Relaxed structures: HfTi2Nb2N5

A uniaxial stress strained HfTi2Nb2N5 along [11-20]. Positive strain is tensile. The atoms and the rest of the lattice relaxed, so that the only stress is the imposed one.

HfTi2Nb2N5 (R3m), unstable to distortion according to a learned potential, relaxed in r2SCAN (VASP):
{"group": "R3m", "cell": {"a": 3.08, "c": 38.07}, "sites": [["Hf", "3a", 0, 0, 0.6981], ["N", "3a", 0, 0, 0.2036], ["N", "3a", 0, 0, 0.3983], ["N", "3a", 0, 0, 0.5995], ["N", "3a", 0, 0, 0.8018], ["N", "3a", 0, 0, 0.997], ["Nb", "3a", 0, 0, 0.1002], ["Nb", "3a", 0, 0, 0.5028], ["Ti", "3a", 0, 0, 0.2976], ["Ti", "3a", 0, 0, 0.9012]]}

HfTi2Nb2N5 (R3m), unstable to distortion according to a learned potential, relaxed in PBEsol (VASP):
{"group": "R3m", "cell": {"a": 3.06, "c": 37.734}, "sites": [["Hf", "3a", 0, 0, 0.302], ["N", "3a", 0, 0, 0.0034], ["N", "3a", 0, 0, 0.1982], ["N", "3a", 0, 0, 0.4007], ["N", "3a", 0, 0, 0.601], ["N", "3a", 0, 0, 0.7966], ["Nb", "3a", 0, 0, 0.4973], ["Nb", "3a", 0, 0, 0.8996], ["Ti", "3a", 0, 0, 0.0988], ["Ti", "3a", 0, 0, 0.7025]]}

HfTi2Nb2N5 (R3m), -1% uniaxial strain along [11-20], relaxed in r2SCAN (VASP):
{"group": "Cm", "cell": {"a": 5.347, "b": 3.05, "c": 12.85, "beta": 97.77}, "sites": [["Hf", "2a", 0.3031, 0, 0.906], ["N", "2a", 0.0041, 0, 0.0092], ["N", "2a", 0.1028, 0.5, 0.8052], ["N", "2a", 0.1979, 0, 0.5947], ["N", "2a", 0.2947, 0.5, 0.3888], ["N", "2a", 0.4003, 0, 0.2016], ["Nb", "2a", 0.4007, 0.5, 0.6994], ["Nb", "2a", 0.4956, 0, 0.4915], ["Ti", "2a", 0.098, 0, 0.2964], ["Ti", "2a", 0.2027, 0.5, 0.1072]]}

HfTi2Nb2N5 (R3m), -1% uniaxial strain along [11-20], relaxed in PBEsol (VASP):
{"group": "Cm", "cell": {"a": 5.311, "b": 3.029, "c": 12.741, "beta": 97.77}, "sites": [["Hf", "2a", 0.303, 0, 0.9062], ["N", "2a", 0.0045, 0, 0.0106], ["N", "2a", 0.1018, 0.5, 0.803], ["N", "2a", 0.1979, 0, 0.5947], ["N", "2a", 0.2952, 0.5, 0.3894], ["N", "2a", 0.4006, 0, 0.202], ["Nb", "2a", 0.4002, 0.5, 0.6988], ["Nb", "2a", 0.496, 0, 0.4917], ["Ti", "2a", 0.0981, 0, 0.2963], ["Ti", "2a", 0.2028, 0.5, 0.1074]]}

HfTi2Nb2N5 (R3m), -2% uniaxial strain along [11-20], relaxed in r2SCAN (VASP):
{"group": "Cm", "cell": {"a": 5.359, "b": 3.019, "c": 12.887, "beta": 97.54}, "sites": [["Hf", "2a", 0.3045, 0, 0.9062], ["N", "2a", 0.0053, 0, 0.0094], ["N", "2a", 0.104, 0.5, 0.8054], ["N", "2a", 0.1975, 0, 0.5947], ["N", "2a", 0.293, 0.5, 0.3884], ["N", "2a", 0.4001, 0, 0.2016], ["Nb", "2a", 0.4018, 0.5, 0.6996], ["Nb", "2a", 0.4938, 0, 0.4912], ["Ti", "2a", 0.097, 0, 0.2964], ["Ti", "2a", 0.203, 0.5, 0.1071]]}

HfTi2Nb2N5 (R3m), -2% uniaxial strain along [11-20], relaxed in PBEsol (VASP):
{"group": "Cm", "cell": {"a": 5.323, "b": 2.999, "c": 12.779, "beta": 97.53}, "sites": [["Hf", "2a", 0.304, 0, 0.9064], ["N", "2a", 0.0055, 0, 0.0108], ["N", "2a", 0.1027, 0.5, 0.8032], ["N", "2a", 0.1976, 0, 0.5947], ["N", "2a", 0.2938, 0.5, 0.389], ["N", "2a", 0.4004, 0, 0.202], ["Nb", "2a", 0.401, 0.5, 0.6989], ["Nb", "2a", 0.4946, 0, 0.4915], ["Ti", "2a", 0.0972, 0, 0.2963], ["Ti", "2a", 0.2031, 0.5, 0.1072]]}

HfTi2Nb2N5 (R3m), -3% uniaxial strain along [11-20], relaxed in r2SCAN (VASP):
{"group": "Cm", "cell": {"a": 5.372, "b": 2.988, "c": 12.927, "beta": 97.28}, "sites": [["Hf", "2a", 0.306, 0, 0.9065], ["N", "2a", 0.0066, 0, 0.0097], ["N", "2a", 0.1054, 0.5, 0.8056], ["N", "2a", 0.1972, 0, 0.5947], ["N", "2a", 0.291, 0.5, 0.388], ["N", "2a", 0.3999, 0, 0.2016], ["Nb", "2a", 0.4031, 0.5, 0.6997], ["Nb", "2a", 0.4919, 0, 0.491], ["Ti", "2a", 0.0956, 0, 0.2963], ["Ti", "2a", 0.2033, 0.5, 0.1069]]}

HfTi2Nb2N5 (R3m), -3% uniaxial strain along [11-20], relaxed in PBEsol (VASP):
{"group": "Cm", "cell": {"a": 5.335, "b": 2.968, "c": 12.819, "beta": 97.27}, "sites": [["Hf", "2a", 0.3053, 0, 0.9067], ["N", "2a", 0.0067, 0, 0.0111], ["N", "2a", 0.1038, 0.5, 0.8033], ["N", "2a", 0.1973, 0, 0.5947], ["N", "2a", 0.2923, 0.5, 0.3887], ["N", "2a", 0.4002, 0, 0.202], ["Nb", "2a", 0.4019, 0.5, 0.6991], ["Nb", "2a", 0.493, 0, 0.4912], ["Ti", "2a", 0.0961, 0, 0.2963], ["Ti", "2a", 0.2035, 0.5, 0.1071]]}

HfTi2Nb2N5 (R3m), -3% uniaxial strain along [11-20], other dimensions held, relaxed in r2SCAN (VASP):
{"group": "Cm", "cell": {"a": 5.335, "b": 2.988, "c": 12.812, "beta": 97.98}, "sites": [["Hf", "2a", 0.3051, 0, 0.9065], ["N", "2a", 0.0066, 0, 0.0101], ["N", "2a", 0.1037, 0.5, 0.8051], ["N", "2a", 0.1973, 0, 0.5946], ["N", "2a", 0.2923, 0.5, 0.388], ["N", "2a", 0.4002, 0, 0.2016], ["Nb", "2a", 0.4013, 0.5, 0.6996], ["Nb", "2a", 0.4938, 0, 0.4911], ["Ti", "2a", 0.0962, 0, 0.2963], ["Ti", "2a", 0.2035, 0.5, 0.107]]}

HfTi2Nb2N5 (R3m), -3% uniaxial strain along [11-20], other dimensions held, relaxed in PBEsol (VASP):
{"group": "Cm", "cell": {"a": 5.3, "b": 2.968, "c": 12.705, "beta": 97.99}, "sites": [["Hf", "2a", 0.3048, 0, 0.9067], ["N", "2a", 0.0068, 0, 0.0114], ["N", "2a", 0.1027, 0.5, 0.8031], ["N", "2a", 0.1972, 0, 0.5946], ["N", "2a", 0.2929, 0.5, 0.3886], ["N", "2a", 0.4004, 0, 0.202], ["Nb", "2a", 0.4006, 0.5, 0.6989], ["Nb", "2a", 0.4943, 0, 0.4913], ["Ti", "2a", 0.0965, 0, 0.2962], ["Ti", "2a", 0.2037, 0.5, 0.1073]]}
